Computed properties of VTa4NbC6 (P-3m1)

The starting structure is that of TaC (Fm-3m), with 1/6 of the Ta replaced by Nb and 1/6 of the Ta replaced by V in one ordered arrangement.

Method
Our DFT code relaxed the cell in r2SCAN, with our DFT code's soft PAW datasets, plane waves to 500 eV, Gaussian smearing of 0.1 eV. A copy was also relaxed with the hybrid HSE06 (our DFT code) and PBEsol (our DFT code).

Computing times, on virtual CPUs of a shared AMD EPYC server
Method | k-points | One run
r2SCAN (our DFT code) | 13×13×2 | 44 s on 1 CPU
r2SCAN (VASP) | 13×13×2 | not given
PBEsol (our DFT code) | 13×13×2 | 20 s on 1 CPU
MS-PBEl (VASP) | 13×13×2 | not given
r2SCAN+D3(BJ)-ATM (our DFT code) | 13×13×2 | 29 s on 1 CPU
HSE06 (our DFT code) | 12×12×2 | 34 s on 6 CPUs
HISS (our DFT code) | 12×12×2 | 34 s on 6 CPUs
One run is the wall time to compute the 12-atom cell from scratch, at fixed geometry with those k-points, plus any analysis of its bands, orbitals and charges, which differs between methods.

The formation energy's elemental references include diamond-cubic C. HSE06 tends to make a metal's bands too wide and its moments too large, so a GGA is often nearer to measurement. The density of states is a broadened average over interpolated bands, and can be 20% or more from the value at the Fermi level itself.

Structure
The crystal is trigonal (P-3m1). Its primitive cell in extended XYZ format, in Å:
12
Lattice="3.1332 0 0 -1.5666 2.7134 0 0 0 15.2417" pbc="T T T"
C 0 0 3.898
C 0 1.809 6.454
C 1.567 0.904 8.788
C 0 0 11.343
C 0 1.809 13.922
C 1.567 0.904 1.32
V 0 0 7.621
Nb 0 0 0
Ta 0 1.809 2.581
Ta 1.567 0.904 5.213
Ta 0 1.809 10.029
Ta 1.567 0.904 12.66

Stability
At 0 K, the machine-learned potential PET-OMAD-S finds it unstable, with imaginary vibration in a supercell of 48 atoms (down to 44i cm⁻¹).

Properties
Property | Method and value
Formation energy (eV/atom) | r2SCAN gives −0.694, HSE06 gives −0.687, PBEsol gives −0.635
Volume per atom (Å³) | r2SCAN gives 10.80, HSE06 gives 10.65, PBEsol gives 10.61
Bulk modulus (GPa) | PBEsol gives 333
Density of states within 0.4 eV of E_F (states/eV per atom) | r2SCAN gives 0.36, HSE06 gives 0.28, PBEsol gives 0.37

It has no band gap in r2SCAN, and the states at the Fermi level are mainly Ta d and V d. It has none in HSE06 or HISS either.